Computed properties of Cs2SnPbCl3Br3 (Pm)

Cs2SnPbCl3Br3 was derived from Cs2Pb2Cl3Br3 (Amm2; itself made from CsPbBr3 by substitution) by replacing 50% of the Pb by Sn in an ordered pattern.

Method
Structure relaxed by PBE in the program Quantum ESPRESSO. Also run on that structure: the hybrid HSE06@PBE (GPAW). Relaxed separately: the machine-learned potential PET-MAD-S 1.6.

Computing times, on virtual CPUs of a shared server
Method | k-points | One run
PBE (Quantum ESPRESSO) | 4×3×3 | 3.5 min on 8 CPUs
SCAN (VASP) | 4×3×3 | not given
HSE06@PBE (GPAW) | 2×2×2 | not given
PET-MAD-S 1.6 | n/a | under 1 s on 1 CPU
One run is the wall time to compute the 10-atom cell from scratch, at fixed geometry with those k-points, plus any analysis of its bands, orbitals and charges, which differs between methods.

Spin-orbit coupling is left out of the properties listed below, though the crystal holds Pb. The formation energy's elemental references include the Br2 molecule.

Properties
Band gap (eV): PBE gives 1.43, HSE06@PBE gives 2.05
Formation energy (eV/atom): PBE gives −1.456, PET-MAD-S 1.6 gives −1.638
Volume per atom (Å³): PBE gives 38.47, PET-MAD-S 1.6 gives 37.13
Harmonic-mean electron mass (m_e): PBE gives 0.225
Harmonic-mean hole mass (m_e): PBE gives 0.21

In PBE the gap is direct; the valence edge is mainly Br p, Cl p and Sn s; the conduction edge is mainly Sn p and Pb p.

Stability
At 0 K, PET-MAD-S 1.6 finds it unstable, with imaginary vibration at the zone centre (down to 44i cm⁻¹).

Structure
The crystal is monoclinic (Pm). Its primitive cell in POSCAR format:
Cs2SnPbCl3Br3
1.0
6.0374 0 0
0 5.7249 5.5721
0 -5.7174 5.5644
Cl Br Cs Sn Pb
3 3 2 1 1
Direct
0 0.1879 0.8049
0 0.2992 0.3116
0 0.8169 0.1871
0.5 0.4855 0.0032
0.5 0.9975 0.4808
0 0.6887 0.6898
0.5 0.4832 0.4941
0.5 0.983 0.9774
0 0.0009 0.4798
0 0.4852 0.9993

Sn has 3 Br at 3.02 to 3.04 and 3 Cl at 2.73 to 2.96 Å; Pb has 3 Br at 2.99 to 3.02 and 3 Cl at 2.80 to 3.01 Å.